Ca3Ag2Zn (P4/mmm)

The starting structure is a calculated one from the Alexandria database (agm003437442).

r2SCAN: meta-GGA DFT (our DFT code), gave the structure
HSE06: hybrid DFT (our DFT code), at the r2SCAN geometry
PBEsol: plane-wave DFT (our DFT code), relaxed for itself
MACE-MPA-0: machine-learned potential, relaxed for itself

Computing times, on virtual CPUs of a shared AMD EPYC server
Method | k-points | One run
r2SCAN (our DFT code) | 10×10×4 | 53 s on 1 CPU
r2SCAN (VASP) | 10×10×4 | not given
PBEsol (our DFT code) | 10×10×4 | 30 s on 1 CPU
MGGAC (VASP) | 10×10×4 | not given
r2SCAN+SOC (our DFT code) | 10×10×4 | 52 s on 2 CPUs
HSE06 (our DFT code) | 10×10×4 | 52 s on 8 CPUs
MACE-MPA-0 | n/a | under 1 s on 1 CPU
One run is the wall time to compute the 6-atom cell from scratch, at fixed geometry with those k-points, plus any analysis of its bands, orbitals and charges, which differs between methods.

HSE06 tends to make a metal's bands too wide and its moments too large, so a GGA is often nearer to measurement. The density of states is a broadened average over interpolated bands, and can be 20% or more from the value at the Fermi level itself.

data_Ca3Ag2Zn
_symmetry_space_group_name_H-M 'P4/mmm'
_symmetry_Int_Tables_number 123
_cell_length_a 3.667
_cell_length_b 3.667
_cell_length_c 11.096
_cell_angle_alpha 90
_cell_angle_beta 90
_cell_angle_gamma 90
loop_
_atom_site_label
_atom_site_fract_x
_atom_site_fract_y
_atom_site_fract_z
Ca1 0 0 0
Ca2 0 0 0.3367
Zn1 0.5 0.5 0.5
Ag1 0.5 0.5 0.1676

Property | r2SCAN | HSE06 | PBEsol | MACE-MPA-0
Formation energy (eV/atom) | −0.256 | n/a | −0.256 | −0.304
Volume per atom (Å³) | 24.87 | n/a | 23.99 | 25.58
Bulk modulus (GPa) | n/a | n/a | 40 | 31
Density of states at E_F (states/eV per atom) | 0.73 | 0.62 | 0.76 | n/a
Highest phonon at Γ (cm⁻¹) | n/a | n/a | 172 | 152

It has no band gap in r2SCAN. It has none in HSE06 either.

At 0 K, PBEsol finds no imaginary vibration at the zone centre.